Crystal record: La2LuO3 (P-3m1)

La2LuO3 was derived from La2YO3 (P-3m1) by replacing Y by Lu.

Method
We optimised the atoms and lattice with plane-wave r2SCAN in our DFT code, keeping the symmetry. We then ran the hybrid HSE06 (our DFT code) and the hybrid HSEsol+SOC (our DFT code) on the result. For comparison we relaxed it with PBEsol (VASP).

Computing times, on virtual CPUs of a shared AMD EPYC server
Method | k-points | One run
r2SCAN (our DFT code) | 12×12×4 | 35 s on 1 CPU
r2SCAN (GPAW) | 12×12×4 | not given
PBEsol (VASP) | 12×12×4 | not given
r2SCAN (our DFT code, second run) | 12×12×4 | 22 s on 1 CPU
TM (VASP) | 12×12×4 | not given
HSE06 (our DFT code) | 10×10×3 | 28 s on 4 CPUs
HSEsol+SOC (our DFT code) | 10×10×3 | 74 s on 12 CPUs
One run is the wall time to compute the 6-atom cell from scratch, at fixed geometry with those k-points, plus any analysis of its bands, orbitals and charges, which differs between methods.

HSE06 tends to make a metal's bands too wide and its moments too large, so a GGA is often nearer to measurement. HSEsol+SOC tends to make a metal's bands too wide and its moments too large, so a GGA is often nearer to measurement. HSEsol is HSE06's screened hybrid on PBEsol in place of PBE. The density of states is a broadened average over interpolated bands, and can be 20% or more from the value at the Fermi level itself.

Properties
Property | Method and value
Formation energy (eV/atom) | r2SCAN gives −3.066, PBEsol gives −2.973
Volume per atom (Å³) | r2SCAN gives 15.57, PBEsol gives 15.12
Density of states at E_F (states/eV per atom) | r2SCAN gives 0.46, HSE06 gives 0.39, PBEsol gives 0.45, HSEsol+SOC gives 0.39

It has no band gap in r2SCAN. It has none in HSE06 or HSEsol+SOC either.

Stability
At 0 K, local-orbital PBEsol in the program CP2K finds no imaginary vibration at the zone centre.

Structure
The crystal is trigonal (P-3m1). Its primitive cell in POSCAR format:
La2LuO3
1.0
3.4454 0 0
-1.7227 2.9838 0
0 0 9.0899
O Lu La
3 1 2
Direct
0 0 0.5
0.3333 0.6667 0.8767
0.6667 0.3333 0.1233
0 0 0
0.3333 0.6667 0.3267
0.6667 0.3333 0.6733